Relaxed structures: LaRhNiSnSb

Films of LaRhNiSnSb with (100) faces were cut to different thicknesses. Each has the bulk's composition, and bare surfaces. Indices refer to the conventional cell of the ordered crystal (P4/nmm). The in-plane lattice was held at the bulk's, and all atoms relaxed.

The (100) surface of LaRhNiSnSb (P4/nmm), 4.4 Å film, relaxed in r2SCAN:
10
Lattice="4.4296 0 0 0 10.5307 0 0 0 15.1932" pbc="T T F"
Sb 2.217 9.307 6.059
Sn 0.002 5.55 6.553
La 2.217 2.196 6.749
Rh 0.002 10.491 6.731
Ni 2.217 6.944 7.002
Ni 0.002 3.587 8.191
La 0.002 8.335 8.444
Rh 2.217 0.04 8.462
Sn 2.217 4.981 8.64
Sb 0.002 1.224 9.134

The (100) surface of LaRhNiSnSb (P4/nmm), 4.4 Å film, relaxed in PBEsol:
10
Lattice="4.387 0 0 0 10.4516 0 0 0 15.1932" pbc="T T F"
Sb 2.196 9.231 6.064
Sn 0.002 5.559 6.575
La 2.196 2.146 6.731
Rh 0.002 10.448 6.723
Ni 2.196 6.915 7.06
Ni 0.002 3.537 8.134
Rh 2.196 0.003 8.47
La 0.002 8.306 8.462
Sn 2.196 4.892 8.618
Sb 0.002 1.22 9.129

The (100) surface of LaRhNiSnSb (P4/nmm), 6.6 Å film, relaxed in r2SCAN:
15
Lattice="4.4296 0 0 0 10.5307 0 0 0 17.3865" pbc="T T F"
Sn 0.003 5.237 6.326
Sb 2.218 9.192 6.322
La 2.218 2.538 6.512
Ni 2.218 6.621 6.628
Rh 0.003 10.426 6.742
Rh 2.218 0.046 8.693
Sb 0.003 1.503 8.693
Ni 0.003 3.927 8.693
Sn 2.218 5.18 8.693
La 0.003 8.023 8.693
Rh 0.003 10.426 10.645
Ni 2.218 6.621 10.758
La 2.218 2.538 10.875
Sn 0.003 5.237 11.06
Sb 2.218 9.192 11.064

The (100) surface of LaRhNiSnSb (P4/nmm), 6.6 Å film, relaxed in PBEsol:
15
Lattice="4.387 0 0 0 10.4516 0 0 0 17.3865" pbc="T T F"
Sn 0.003 5.196 6.335
Sb 2.196 9.109 6.34
La 2.196 2.493 6.531
Ni 2.196 6.581 6.636
Rh 0.003 10.364 6.752
Rh 2.196 0.036 8.693
Sb 0.003 1.513 8.693
Ni 0.003 3.918 8.693
Sn 2.196 5.148 8.693
La 0.003 7.956 8.693
Rh 0.003 10.364 10.634
Ni 2.196 6.581 10.75
La 2.196 2.493 10.855
Sb 2.196 9.109 11.047
Sn 0.003 5.196 11.052

The (100) surface of LaRhNiSnSb (P4/nmm), 8.8 Å film, relaxed in r2SCAN:
20
Lattice="4.4296 0 0 0 10.5307 0 0 0 19.5797" pbc="T T F"
Sn 0.003 5.232 6.282
Sb 2.218 9.326 6.262
Ni 2.218 6.695 6.544
La 2.218 2.498 6.607
Rh 0.003 10.527 6.818
La 0.003 7.933 8.421
Sn 2.218 5.248 8.641
Rh 2.218 0.077 8.669
Ni 0.003 3.972 8.654
Sb 0.003 1.534 8.875
Sb 2.218 8.997 10.705
Sn 0.003 5.282 10.938
Ni 2.218 6.558 10.926
Rh 0.003 10.454 10.911
La 2.218 2.597 11.159
Rh 2.218 0.004 12.761
Ni 0.003 3.836 13.035
La 0.003 8.033 12.973
Sb 0.003 1.205 13.318
Sn 2.218 5.299 13.298

The (100) surface of LaRhNiSnSb (P4/nmm), 8.8 Å film, relaxed in PBEsol:
20
Lattice="4.387 0 0 0 10.4516 0 0 0 19.5797" pbc="T T F"
Sn 0.003 5.207 6.296
Sb 2.197 9.255 6.288
La 2.197 2.463 6.64
Ni 2.197 6.672 6.571
Rh 0.003 0.026 6.843
La 0.003 7.879 8.434
Ni 0.003 3.958 8.645
Rh 2.197 0.084 8.682
Sn 2.197 5.218 8.65
Sb 0.003 1.544 8.9
Sb 2.197 8.908 10.68
Sn 0.003 5.233 10.93
Ni 2.197 6.494 10.934
Rh 0.003 10.368 10.898
La 2.197 2.573 11.146
Rh 2.197 10.425 12.737
La 0.003 7.989 12.94
Ni 0.003 3.779 13.008
Sb 0.003 1.197 13.292
Sn 2.197 5.245 13.284
